Trigonal Sc6CSb from first principles

This crystal was built from Ti6CSb (R-3) by replacing Ti by Sc.

The geometry is from r2SCAN (500 eV cutoff) under symmetry constraints. Values from the hybrid HSE06, PBEsol and the hybrid HISS follow a separate relaxation.

Computing times, on virtual CPUs of a shared AMD EPYC server
Method | k-points | One run
r2SCAN | 8×8×8 | 97 s on 1 CPU
PBEsol | 8×8×8 | 66 s on 1 CPU
r2SCAN+SOC | 8×8×8 | 2 min on 2 CPUs
HSE06 | 7×7×7 | 46 s on 8 CPUs
HISS | 7×7×7 | 69 s on 8 CPUs
One run is the wall time to compute the 8-atom cell from scratch, at fixed geometry with those k-points, plus any analysis of its bands, orbitals and charges, which differs between methods.

The formation energy's elemental references include diamond-cubic C. HSE06 tends to make a metal's bands too wide and its moments too large, so a GGA is often nearer to measurement. HISS tends to make a metal's bands too wide and its moments too large, so a GGA is often nearer to measurement. HISS is a doubly range-separated hybrid on PBE, with exact exchange only at middle range. The density of states is a broadened average over interpolated bands, and can be 20% or more from the value at the Fermi level itself.

data_Sc6CSb
_symmetry_space_group_name_H-M 'R-3'
_symmetry_Int_Tables_number 148
_cell_length_a 8.73
_cell_length_b 8.73
_cell_length_c 7.759
_cell_angle_alpha 90
_cell_angle_beta 90
_cell_angle_gamma 120
loop_
_atom_site_label
_atom_site_fract_x
_atom_site_fract_y
_atom_site_fract_z
C1 0 0 0
Sc1 0.1688 0.2352 0.1627
Sb1 0 0 0.5

Property | Method and value
Formation energy (eV/atom) | r2SCAN gives −0.501, HSE06 gives −0.485, PBEsol gives −0.444
Volume per atom (Å³) | r2SCAN gives 21.34, HSE06 gives 21.42, PBEsol gives 20.52, HISS gives 21.47
Density of states at E_F (states/eV per atom) | r2SCAN gives 1.19, HSE06 gives 0.85, PBEsol gives 1.18, HISS gives 0.86

It has no band gap in r2SCAN, and the states at the Fermi level are mainly Sc d. It has none in HSE06 or HISS either.

The machine-learned potential MACE-MPA-0 relaxes the crystal into a higher symmetry, or very nearly so.